Relaxed structures: K3CuC4N4

One point defect at a time was put into K3CuC4N4: N-on-C antisite (3-fold site); N vacancy (site 1 of 2); Li interstitial. The perfect cell has 24 atoms. Its lattice was held, and the atoms relaxed.

K3CuC4N4 (R3c), relaxed in HSE06:
{"group": "R3c", "cell": {"a": 9.896, "c": 17.066}, "sites": [["C", "6a", 0, 0, 0.176], ["C", "18b", 0.029, 0.2006, 0.5227], ["Cu", "6a", 0, 0, 0.0601], ["K", "18b", 0.0502, 0.4431, 0.9997], ["N", "6a", 0, 0, 0.2444], ["N", "18b", 0.0105, 0.3941, 0.1703]]}

K3CuC4N4 (R3c), relaxed in r2SCAN+rVV10:
{"group": "R3c", "cell": {"a": 9.489, "c": 16.957}, "sites": [["C", "6a", 0, 0, 0.1736], ["C", "18b", 0.01, 0.1962, 0.5214], ["Cu", "6a", 0, 0, 0.0587], ["K", "18b", 0.0416, 0.4195, 0.0032], ["N", "6a", 0, 0, 0.2427], ["N", "18b", 0.0099, 0.3715, 0.17]]}

A neutral N-on-C antisite (3-fold site) in K3CuC4N4 (R3c), 24-atom cell, spin-polarized, relaxed in HSE06:
24
Lattice="4.9478 2.8566 5.6885 -4.9478 2.8566 5.6885 0 -5.7132 5.6885" pbc="T T T"
Cu 0.026 0.005 1.022
C 0.025 0.011 3.001
N 0.017 0.024 4.167
N 1.114 -2.938 5.741
K -1.657 -1.895 5.686
K 2.571 -0.523 5.673
N -3.125 0.501 5.718
K -0.801 2.4 5.765
N 2.016 2.469 5.763
C 0.732 -3.989 6.07
C -3.814 1.379 6.058
C 3.126 2.633 6.08
K -4.15 -0.433 8.525
K 1.713 3.787 8.514
K 2.404 -3.371 8.566
N -1.879 -2.328 8.588
N 2.954 -0.377 8.6
N -0.653 1.683 8.572
N -1.201 2.698 8.762
C -1.165 -1.473 8.935
C 1.849 -0.223 8.937
Cu 0.025 -0.096 9.617
C -0.054 0.048 11.564
N -0.074 0.009 12.731

A neutral N-on-C antisite (3-fold site) in K3CuC4N4 (R3c), 24-atom cell, spin-polarized, relaxed in PBEsol:
24
Lattice="4.8351 2.7916 5.6251 -4.8351 2.7916 5.6251 0 -5.5831 5.6251" pbc="T T T"
Cu 0.033 -0.005 1.018
C 0.036 0.006 2.943
N 0.035 0.027 4.122
K -1.613 -1.911 5.635
K 2.555 -0.492 5.641
N -3.065 0.438 5.645
N 1.144 -2.878 5.666
K -0.833 2.398 5.693
N 1.942 2.451 5.709
C 0.749 -3.933 6.009
C -3.753 1.327 6
C 3.066 2.598 6.028
K -4.018 -0.423 8.439
K 1.683 3.653 8.438
K 2.303 -3.253 8.494
N -1.809 -2.321 8.487
N 2.909 -0.331 8.509
N -0.685 1.609 8.472
N -1.209 2.642 8.672
C -1.104 -1.44 8.831
C 1.789 -0.165 8.836
Cu 0.005 -0.049 9.486
C -0.065 0.049 11.389
N -0.095 0.001 12.569

A neutral N-on-C antisite (3-fold site) in K3CuC4N4 (R3c), 24-atom cell, spin-polarized, relaxed in r2SCAN:
24
Lattice="4.8238 2.785 5.6755 -4.8238 2.785 5.6755 0 -5.5701 5.6755" pbc="T T T"
Cu 0.024 0 1.001
C 0.029 0.002 2.951
N 0.03 0.015 4.121
N 1.211 -2.87 5.737
K -1.614 -1.984 5.723
K 2.623 -0.446 5.687
N -3.109 0.374 5.721
K -0.901 2.405 5.768
N 1.903 2.511 5.757
C 0.804 -3.922 6.048
C -3.787 1.273 6.04
C 3.025 2.652 6.056
K -3.946 -0.391 8.546
N -0.778 1.594 8.544
K 2.26 -3.194 8.577
N -1.758 -2.385 8.595
N 2.92 -0.254 8.575
K 1.666 3.551 8.552
N -1.241 2.66 8.711
C -1.068 -1.494 8.915
C 1.803 -0.096 8.892
Cu 0.013 -0.059 9.575
C -0.045 0.049 11.497
N -0.066 0.01 12.67

A neutral N-on-C antisite (3-fold site) in K3CuC4N4 (R3c), 24-atom cell, spin-polarized, relaxed in r2SCAN+rVV10:
24
Lattice="4.7447 2.7393 5.6522 -4.7447 2.7393 5.6522 0 -5.4787 5.6522" pbc="T T T"
Cu 0.026 0.01 0.988
C 0.038 0.007 2.937
N 0.044 0.008 4.108
N 1.279 -2.803 5.707
K -1.579 -2.024 5.721
K 2.656 -0.388 5.669
N -3.105 0.291 5.691
N 1.825 2.533 5.725
K -0.953 2.365 5.754
C 0.86 -3.853 6.01
C -3.77 1.205 6
C 2.949 2.675 6.019
K -3.814 -0.355 8.53
N 2.902 -0.166 8.521
N -0.895 1.527 8.515
K 1.613 3.415 8.538
K 2.193 -3.089 8.552
N -1.697 -2.43 8.559
N -1.259 2.635 8.648
C 1.783 -0.016 8.836
C -1.013 -1.534 8.877
Cu 0.009 -0.058 9.544
C -0.035 0.037 11.465
N -0.052 0.009 12.638

A neutral N vacancy (site 1 of 2) in K3CuC4N4 (R3c), 24-atom cell, spin-polarized, relaxed in HSE06:
{"group": "R3", "cell": {"a": 9.896, "c": 17.066}, "sites": [["C", "3a", 0, 0, 0.1863], ["C", "3a", 0, 0, 0.6749], ["C", "9b", 0.0404, 0.2035, 0.521], ["C", "9b", 0.0434, 0.8364, 0.0269], ["Cu", "3a", 0, 0, 0.0617], ["Cu", "3a", 0, 0, 0.5592], ["K", "9b", 0.0377, 0.4436, 0.9962], ["K", "9b", 0.0383, 0.5931, 0.5], ["N", "3a", 0, 0, 0.7432], ["N", "9b", 0.0037, 0.5961, 0.6716], ["N", "9b", 0.0072, 0.4061, 0.167]]}

A neutral N vacancy (site 1 of 2) in K3CuC4N4 (R3c), 24-atom cell, spin-polarized, relaxed in PBEsol:
{"group": "R3", "cell": {"a": 9.67, "c": 16.875}, "sites": [["C", "3a", 0, 0, 0.177], ["C", "3a", 0, 0, 0.6736], ["C", "9b", 0.0349, 0.2007, 0.5218], ["C", "9b", 0.0366, 0.8318, 0.0246], ["Cu", "3a", 0, 0, 0.0577], ["Cu", "3a", 0, 0, 0.5597], ["K", "9b", 0.0301, 0.4302, 0.9997], ["K", "9b", 0.0329, 0.5975, 0.5015], ["N", "3a", 0, 0, 0.7434], ["N", "9b", 0.0002, 0.603, 0.672], ["N", "9b", 0.0064, 0.3983, 0.1676]]}

A neutral N vacancy (site 1 of 2) in K3CuC4N4 (R3c), 24-atom cell, spin-polarized, relaxed in r2SCAN:
{"group": "R3", "cell": {"a": 9.648, "c": 17.026}, "sites": [["C", "3a", 0, 0, 0.1716], ["C", "3a", 0, 0, 0.672], ["C", "9b", 0.0255, 0.8214, 0.0201], ["C", "9b", 0.0258, 0.2005, 0.5216], ["Cu", "3a", 0, 0, 0.05], ["Cu", "3a", 0, 0, 0.5577], ["K", "9b", 0.0219, 0.4122, 0.0049], ["K", "9b", 0.0273, 0.6056, 0.5032], ["N", "3a", 0, 0, 0.7407], ["N", "9b", 0.0058, 0.3871, 0.1713], ["N", "9b", 0.0503, 0.7169, 0.0059]]}

A neutral N vacancy (site 1 of 2) in K3CuC4N4 (R3c), 24-atom cell, spin-polarized, relaxed in r2SCAN+rVV10:
{"group": "R3", "cell": {"a": 9.489, "c": 16.957}, "sites": [["C", "3a", 0, 0, 0.1688], ["C", "3a", 0, 0, 0.6728], ["C", "9b", 0.0176, 0.8138, 0.018], ["C", "9b", 0.0179, 0.1998, 0.5218], ["Cu", "3a", 0, 0, 0.0473], ["Cu", "3a", 0, 0, 0.5581], ["K", "9b", 0.0181, 0.4011, 0.007], ["K", "9b", 0.0241, 0.6124, 0.504], ["N", "3a", 0, 0, 0.7418], ["N", "9b", 0.0045, 0.3771, 0.1719], ["N", "9b", 0.0425, 0.7067, 0.0054]]}

A neutral Li interstitial in K3CuC4N4 (R3c), 24-atom cell, spin-polarized, relaxed in HSE06:
25
Lattice="4.9478 2.8566 5.6885 -4.9478 2.8566 5.6885 0 -5.7132 5.6885" pbc="T T T"
Cu -0.036 -0.165 1.435
C -0.101 -0.188 3.435
N -0.186 -0.243 4.598
K 2.602 -0.766 5.503
N 1.234 -3.42 5.605
N 2.044 2.602 5.85
C 0.741 -4.27 6.233
N -2.64 0.823 6.275
C 3.098 2.535 6.343
C -3.615 1.407 6.529
Li -0.896 -0.086 6.626
C -1.295 -1.719 7.933
N 2.849 -0.66 8.317
K -4.202 -0.767 8.43
C 1.862 -0.06 8.55
N -1.294 3.246 8.591
N -1.632 -2.558 8.674
C -0.672 2.262 8.743
K 1.794 -3.267 8.753
K 1.885 3.652 8.976
Cu 0.337 0.766 9.278
C 0.166 0.334 11.132
K 3.046 -0.199 11.196
K -1.046 -2.348 11.445
N 0.222 0.083 12.278

A neutral Li interstitial in K3CuC4N4 (R3c), 24-atom cell, spin-polarized, relaxed in PBEsol:
25
Lattice="4.8351 2.7916 5.6251 -4.8351 2.7916 5.6251 0 -5.5831 5.6251" pbc="T T T"
Cu -0.059 -0.139 1.392
C -0.083 -0.138 3.333
N -0.138 -0.136 4.513
K 2.612 -0.67 5.514
N 1.241 -3.255 5.635
N 1.91 2.534 5.838
N -2.653 0.747 6.109
C 0.717 -4.152 6.195
C 2.997 2.505 6.295
C -3.617 1.36 6.402
Li -0.832 0.061 6.507
C -1.057 -1.378 8.092
K -3.99 -0.712 8.413
N 2.938 -0.6 8.38
N -1.546 -2.391 8.524
C 1.838 -0.177 8.503
C -0.718 1.927 8.493
N -1.188 3.017 8.471
K 1.819 -3.226 8.689
K 1.79 3.537 8.84
Cu 0.08 0.283 8.99
C 0.056 0.232 10.883
K -1.062 -2.336 11.255
K 2.963 -0.025 11.271
N 0.153 0.195 12.065

A neutral Li interstitial in K3CuC4N4 (R3c), 24-atom cell, spin-polarized, relaxed in r2SCAN:
25
Lattice="4.8238 2.785 5.6755 -4.8238 2.785 5.6755 0 -5.5701 5.6755" pbc="T T T"
Cu -0.077 -0.198 1.364
C -0.105 -0.243 3.33
N -0.141 -0.279 4.503
K 2.6 -0.665 5.572
N 1.267 -3.313 5.663
N 1.859 2.492 5.891
C 0.732 -4.19 6.226
N -2.592 0.746 6.157
C 2.948 2.455 6.319
C -3.582 1.315 6.411
Li -0.797 -0.029 6.565
C -1.135 -1.616 7.941
N 2.838 -0.612 8.349
K -3.991 -0.667 8.488
N -1.362 3.112 8.549
C 1.818 -0.058 8.584
N -1.475 -2.487 8.653
C -0.756 2.113 8.721
K 1.635 -3.163 8.775
K 1.719 3.64 8.848
Cu 0.28 0.689 9.309
K 3.032 -0.103 11.179
C 0.188 0.319 11.152
K -1.054 -2.282 11.431
N 0.309 0.092 12.306

A neutral Li interstitial in K3CuC4N4 (R3c), 24-atom cell, spin-polarized, relaxed in r2SCAN+rVV10:
25
Lattice="4.7447 2.7393 5.6522 -4.7447 2.7393 5.6522 0 -5.4787 5.6522" pbc="T T T"
Cu -0.095 -0.201 1.331
C -0.099 -0.247 3.296
N -0.11 -0.271 4.469
K 2.601 -0.616 5.581
N 1.279 -3.214 5.666
N 1.746 2.429 5.886
N -2.562 0.672 6.093
C 0.735 -4.106 6.197
C -3.553 1.246 6.337
C 2.847 2.421 6.286
Li -0.732 0.002 6.543
C -1.063 -1.567 7.931
N 2.86 -0.577 8.342
K -3.859 -0.617 8.5
N -1.386 3.039 8.491
N -1.43 -2.452 8.615
C 1.82 -0.057 8.561
C -0.8 2.028 8.662
K 1.6 -3.094 8.752
K 1.632 3.6 8.782
Cu 0.244 0.62 9.271
K 3.001 -0.032 11.144
C 0.175 0.291 11.122
K -1.063 -2.272 11.369
N 0.303 0.094 12.281
